Monoclinic LaBiO3 from first principles

This crystal was derived from ScBiO3 (C2/m) by replacing Sc by La.

We optimised the atoms and lattice with plane-wave HSE06 in VASP, keeping the symmetry. For comparison we relaxed it with r2SCAN (VASP) and the machine-learned potential MACE-MPA-0.

Computing times, on virtual CPUs of a shared AMD EPYC server
Method | k-points | One run
HSE06 (VASP) | 4×4×3 | 61 min on 16 CPUs
r2SCAN (VASP) | 7×7×4 | 5.5 min on 8 CPUs
mBJ (VASP) | 7×7×4 | 16 min on 4 CPUs
DD-RSH-CAM (VASP) | 4×4×2 | 13 min on 16 CPUs
MACE-MPA-0 | n/a | under 1 s on 1 CPU
One run is the wall time to compute the 10-atom cell from scratch, at fixed geometry with those k-points, plus any analysis of its bands, orbitals and charges, which differs between methods. One run of DD-RSH-CAM (VASP) leaves out the run for its permittivity. Semilocal runs correct the energies, forces and stresses of HSE06 (VASP) for a coarse k-mesh, and a single run's time leaves them out.

A machine-learned potential finds that this structure, once disturbed, distorts and gains at least 34 meV per atom. Spin-orbit coupling is left out of the properties listed below, though the crystal holds Bi. The HSE06 k-mesh is coarse, which can put its gap about 0.05 eV off.

Band gap (eV): HSE06 gives 3.30, r2SCAN gives 2.55
Formation energy (eV/atom): HSE06 gives −2.316, r2SCAN gives −2.465, MACE-MPA-0 gives −2.445
Volume per atom (Å³): HSE06 gives 18.30, r2SCAN gives 18.23, MACE-MPA-0 gives 18.80
Harmonic-mean electron mass (m_e): HSE06 gives 1.241

In HSE06 the gap is indirect. Local-orbital WC in the program SIESTA disagrees on the harmonic-mean electron mass, giving 1.753 m_e.

At 0 K, PBEsol in the program VASP finds it unstable, with imaginary vibration at the zone centre (down to 97i cm⁻¹).

The crystal is monoclinic (C2/m). Its primitive cell in JSON:
{"lattice_angstrom": [[6.4417, -2.0562, -0.1491], [6.4417, 2.0562, -0.1491], [-0.9963, 0.0, 6.9328]], "species": ["O", "O", "O", "O", "O", "O", "La", "La", "Bi", "Bi"], "fractional": [[0.172, 0.172, 0.0442], [0.828, 0.828, 0.9558], [0.3072, 0.3072, 0.4018], [0.6928, 0.6928, 0.5982], [0.4402, 0.4402, 0.7911], [0.5598, 0.5598, 0.2089], [0.3756, 0.3756, 0.1032], [0.6244, 0.6244, 0.8968], [0.1413, 0.1413, 0.3479], [0.8587, 0.8587, 0.6521]]}